Relaxed structures: Ir2P

Films of Ir2P with (111) faces were cut to different thicknesses. Each has the bulk's composition, and bare surfaces. The in-plane lattice was held at the bulk's, and all atoms relaxed.

Ir2P (Fm-3m), relaxed in PBE (GPAW):
{"group": "Fm-3m", "cell": {"a": 5.588}, "sites": [["Ir", "8c", 0.25, 0.25, 0.25], ["P", "4a", 0, 0, 0]]}

The (111) surface of Ir2P (Fm-3m), 6.5 Å film, relaxed in PBE (GPAW):
6
Lattice="3.9513 0 0 -1.9757 3.422 0 0 0 17.8413" pbc="T T F"
Ir 0 0 6.629
P 0 2.281 7.296
Ir 1.976 1.141 8.162
Ir 0 2.281 9.679
P 1.976 1.141 10.545
Ir 0 0 11.213

The (111) surface of Ir2P (Fm-3m), 9.7 Å film, relaxed in PBE (GPAW):
9
Lattice="3.9513 0 0 -1.9757 3.422 0 0 0 21.0689" pbc="T T F"
Ir 0 0 6.604
P 0 2.281 7.306
Ir 1.976 1.141 8.137
Ir 0 2.281 9.715
P 1.976 1.141 10.534
Ir 0 0 11.354
Ir 1.976 1.141 12.932
P 0 0 13.763
Ir 0 2.281 14.465

The (111) surface of Ir2P (Fm-3m), 12.9 Å film, relaxed in PBE (GPAW):
12
Lattice="3.9513 0 0 -1.9757 3.422 0 0 0 24.2964" pbc="T T F"
Ir 0 0 6.611
P 0 2.281 7.306
Ir 1.976 1.141 8.141
Ir 0 2.281 9.712
P 1.976 1.141 10.547
Ir 0 0 11.333
Ir 1.976 1.141 12.963
P 0 0 13.749
Ir 0 2.281 14.584
Ir 0 0 16.156
P 0 2.281 16.991
Ir 1.976 1.141 17.685

The (111) surface of Ir2P (Fm-3m), 16.1 Å film, relaxed in PBE (GPAW):
15
Lattice="3.9513 0 0 -1.9757 3.422 0 0 0 27.5239" pbc="T T F"
Ir 0 0 6.604
P 0 2.281 7.305
Ir 1.976 1.141 8.137
Ir 0 2.281 9.709
P 1.976 1.141 10.541
Ir 0 0 11.33
Ir 1.976 1.141 12.949
P 0 0 13.762
Ir 0 2.281 14.574
Ir 0 0 16.194
P 0 2.281 16.983
Ir 1.976 1.141 17.815
Ir 0 2.281 19.387
P 1.976 1.141 20.219
Ir 0 0 20.92
